Relaxed structures: Sr2HfTiO6

A uniaxial stress strained Sr2HfTiO6 along [010]. Positive strain is tensile. Indices refer to the conventional cell of the ordered crystal (Amm2). On the cubic axes of the simpler crystal in which Ti and Hf aren't told apart, [010] is of the type <110>. The atoms and the rest of the lattice relaxed, so that the only stress is the imposed one.

Sr2HfTiO6 (Amm2), -1% uniaxial strain along [010], relaxed in PBE (VASP):
{"group": "Amm2", "cell": {"a": 8.019, "b": 5.708, "c": 5.835}, "sites": [["Hf", "2a", 0, 0, 0.5059], ["O", "4c", 0.2599, 0, 0.523], ["O", "4d", 0, 0.2454, 0.7656], ["O", "4e", 0.5, 0.246, 0.2675], ["Sr", "4c", 0.2601, 0, 0.9817], ["Ti", "2b", 0.5, 0, 0.4761]]}

Sr2HfTiO6 (Amm2), -2% uniaxial strain along [010], relaxed in PBE (VASP):
{"group": "Amm2", "cell": {"a": 8.037, "b": 5.65, "c": 5.852}, "sites": [["Hf", "2a", 0, 0, 0.5061], ["O", "4c", 0.2599, 0, 0.5224], ["O", "4d", 0, 0.2452, 0.7657], ["O", "4e", 0.5, 0.2472, 0.2679], ["Sr", "4c", 0.2601, 0, 0.9813], ["Ti", "2b", 0.5, 0, 0.4771]]}

Sr2HfTiO6 (Amm2), -3% uniaxial strain along [010], relaxed in PBE (VASP):
{"group": "Amm2", "cell": {"a": 8.055, "b": 5.592, "c": 5.87}, "sites": [["Hf", "2a", 0, 0, 0.5063], ["O", "4c", 0.2598, 0, 0.522], ["O", "4d", 0, 0.245, 0.7658], ["O", "4e", 0.5, 0.2483, 0.2684], ["Sr", "4c", 0.26, 0, 0.9807], ["Ti", "2b", 0.5, 0, 0.4779]]}

Sr2HfTiO6 (Amm2), -3% uniaxial strain along [010], other dimensions held, relaxed in PBE (VASP):
{"group": "Amm2", "cell": {"a": 8.001, "b": 5.592, "c": 5.819}, "sites": [["Hf", "2a", 0, 0, 0.5062], ["O", "4c", 0.2598, 0, 0.5212], ["O", "4d", 0, 0.2457, 0.7645], ["O", "4e", 0.5, 0.2481, 0.2658], ["Sr", "4c", 0.2601, 0, 0.9847], ["Ti", "2b", 0.5, 0, 0.4792]]}
